Relaxed structures: Hg4Te3S

In Hg4Te3S, one Te atom in 12 was replaced by P, Cl or As. All runs used one cell of 32 atoms, in which the atoms and the lattice relaxed.

P substituting for Te in Hg4Te3S (P-43m), 1 in 12, relaxed in PBEsol (VASP):
{"group": "I-42m", "cell": {"a": 12.603, "c": 12.659}, "sites": [["Hg", "8i", 0.1162, 0.1162, 0.1062], ["Hg", "8i", 0.1349, 0.1349, 0.6166], ["Hg", "16j", 0.1316, 0.3652, 0.881], ["P", "2a", 0, 0, 0], ["S", "8i", 0.2456, 0.2456, 0.0018], ["Te", "2b", 0, 0, 0.5], ["Te", "4c", 0, 0.5, 0], ["Te", "16j", 0.0026, 0.2471, 0.2497]]}

Cl substituting for Te in Hg4Te3S (P-43m), 1 in 12, relaxed in PBEsol (VASP):
{"group": "I-42m", "cell": {"a": 12.786, "c": 12.6}, "sites": [["Cl", "2a", 0, 0, 0], ["Hg", "8i", 0.1328, 0.1328, 0.6143], ["Hg", "8i", 0.1399, 0.1399, 0.1172], ["Hg", "16j", 0.1259, 0.3664, 0.3776], ["S", "8i", 0.2486, 0.2486, 0.4939], ["Te", "2b", 0, 0, 0.5], ["Te", "4c", 0, 0.5, 0], ["Te", "16j", 0.0029, 0.2458, 0.7546]]}

As substituting for Te in Hg4Te3S (P-43m), 1 in 12, relaxed in PBEsol (VASP):
{"group": "I-42m", "cell": {"a": 12.655, "c": 12.656}, "sites": [["As", "2a", 0, 0, 0], ["Hg", "8i", 0.1222, 0.1222, 0.1067], ["Hg", "8i", 0.1336, 0.1336, 0.6174], ["Hg", "16j", 0.1316, 0.3665, 0.8804], ["S", "8i", 0.2481, 0.2481, 0.0004], ["Te", "2b", 0, 0, 0.5], ["Te", "4c", 0, 0.5, 0], ["Te", "16j", 0.0019, 0.2475, 0.2493]]}
